Relaxed structures: Ir3Ge

The amount of Ru in Ir3Ge was varied, by putting it in place of one Ir atom (12-fold site) in cells of 32 and 8 atoms. In each cell the atoms and the lattice relaxed.

Ir3Ge (I4/mcm), relaxed in optB88-vdW (VASP):
{"group": "I4/mcm", "cell": {"a": 5.337, "c": 8.279}, "sites": [["Ge", "4b", 0, 0.5, 0.25], ["Ir", "4a", 0, 0, 0.25], ["Ir", "8h", 0.1875, 0.3125, 0.5]]}

Ir3Ge (I4/mcm), relaxed in r2SCAN+SOC (our DFT code):
{"group": "I4/mcm", "cell": {"a": 5.282, "c": 8.191}, "sites": [["Ge", "4b", 0, 0.5, 0.25], ["Ir", "4a", 0, 0, 0.25], ["Ir", "8h", 0.1872, 0.3128, 0.5]]}

Ir3Ge (I4/mcm), relaxed in HSE06 (our DFT code):
{"group": "I4/mcm", "cell": {"a": 5.252, "c": 8.164}, "sites": [["Ge", "4b", 0, 0.5, 0.25], ["Ir", "4a", 0, 0, 0.25], ["Ir", "8h", 0.1872, 0.3128, 0.5]]}

Ru substituting for Ir (12-fold site) in Ir3Ge (I4/mcm), 4.17% Ru, relaxed in r2SCAN (our DFT code):
{"group": "I422", "cell": {"a": 7.461, "c": 16.396}, "sites": [["Ge", "8g", 0.2485, 0.2485, 0.5], ["Ge", "8j", 0.2499, 0.2501, 0.25], ["Ir", "2a", 0, 0, 0], ["Ir", "4c", 0, 0.5, 0], ["Ir", "4d", 0, 0.5, 0.25], ["Ir", "4e", 0, 0, 0.2499], ["Ir", "16k", 0.0627, 0.2498, 0.3752], ["Ir", "16k", 0.0631, 0.2502, 0.875], ["Ru", "2b", 0, 0, 0.5]]}

Ru substituting for Ir (12-fold site) in Ir3Ge (I4/mcm), 4.17% Ru, relaxed in PBEsol (our DFT code):
{"group": "I422", "cell": {"a": 7.43, "c": 16.358}, "sites": [["Ge", "8g", 0.2484, 0.2484, 0.5], ["Ge", "8j", 0.2499, 0.2501, 0.25], ["Ir", "2a", 0, 0, 0], ["Ir", "4c", 0, 0.5, 0], ["Ir", "4d", 0, 0.5, 0.25], ["Ir", "4e", 0, 0, 0.2499], ["Ir", "16k", 0.0615, 0.2497, 0.3752], ["Ir", "16k", 0.0619, 0.2502, 0.8751], ["Ru", "2b", 0, 0, 0.5]]}

Ru substituting for Ir (12-fold site) in Ir3Ge (I4/mcm), 4.17% Ru, relaxed in r2SCAN+SOC (our DFT code):
{"group": "I422", "cell": {"a": 7.459, "c": 16.415}, "sites": [["Ge", "8g", 0.2482, 0.2482, 0.5], ["Ge", "8j", 0.25, 0.25, 0.25], ["Ir", "2a", 0, 0, 0], ["Ir", "4c", 0, 0.5, 0], ["Ir", "4d", 0, 0.5, 0.25], ["Ir", "4e", 0, 0, 0.2498], ["Ir", "16k", 0.0628, 0.2498, 0.3751], ["Ir", "16k", 0.0633, 0.2501, 0.8751], ["Ru", "2b", 0, 0, 0.5]]}

Ru substituting for Ir (12-fold site) in Ir3Ge (I4/mcm), 4.17% Ru, relaxed in HSE06 (our DFT code):
{"group": "I422", "cell": {"a": 7.416, "c": 16.366}, "sites": [["Ge", "8g", 0.2481, 0.2481, 0.5], ["Ge", "8j", 0.2499, 0.2501, 0.25], ["Ir", "2a", 0, 0, 0], ["Ir", "4c", 0, 0.5, 0], ["Ir", "4d", 0, 0.5, 0.25], ["Ir", "4e", 0, 0, 0.2497], ["Ir", "16k", 0.0628, 0.2498, 0.3751], ["Ir", "16k", 0.0635, 0.2501, 0.8751], ["Ru", "2b", 0, 0, 0.5]]}

Ru substituting for Ir (12-fold site) in Ir3Ge (I4/mcm), 16.7% Ru, relaxed in r2SCAN (our DFT code):
{"group": "I422", "cell": {"a": 5.252, "c": 8.246}, "sites": [["Ge", "4c", 0, 0.5, 0], ["Ir", "2a", 0, 0, 0], ["Ir", "8j", 0.1868, 0.3132, 0.75], ["Ru", "2b", 0, 0, 0.5]]}

Ru substituting for Ir (12-fold site) in Ir3Ge (I4/mcm), 16.7% Ru, relaxed in PBEsol (our DFT code):
{"group": "I422", "cell": {"a": 5.234, "c": 8.214}, "sites": [["Ge", "4c", 0, 0.5, 0], ["Ir", "2a", 0, 0, 0], ["Ir", "8j", 0.188, 0.312, 0.75], ["Ru", "2b", 0, 0, 0.5]]}

Ru substituting for Ir (12-fold site) in Ir3Ge (I4/mcm), 16.7% Ru, relaxed in optB88-vdW (VASP):
{"group": "I422", "cell": {"a": 5.306, "c": 8.335}, "sites": [["Ge", "4c", 0, 0.5, 0], ["Ir", "2a", 0, 0, 0], ["Ir", "8j", 0.187, 0.313, 0.75], ["Ru", "2b", 0, 0, 0.5]]}

Ru substituting for Ir (12-fold site) in Ir3Ge (I4/mcm), 16.7% Ru, relaxed in r2SCAN+SOC (our DFT code):
{"group": "I422", "cell": {"a": 5.251, "c": 8.257}, "sites": [["Ge", "4c", 0, 0.5, 0], ["Ir", "2a", 0, 0, 0], ["Ir", "8j", 0.1866, 0.3134, 0.75], ["Ru", "2b", 0, 0, 0.5]]}

Ru substituting for Ir (12-fold site) in Ir3Ge (I4/mcm), 16.7% Ru, relaxed in HSE06 (our DFT code):
{"group": "I422", "cell": {"a": 5.217, "c": 8.243}, "sites": [["Ge", "4c", 0, 0.5, 0], ["Ir", "2a", 0, 0, 0], ["Ir", "8j", 0.1865, 0.3135, 0.75], ["Ru", "2b", 0, 0, 0.5]]}
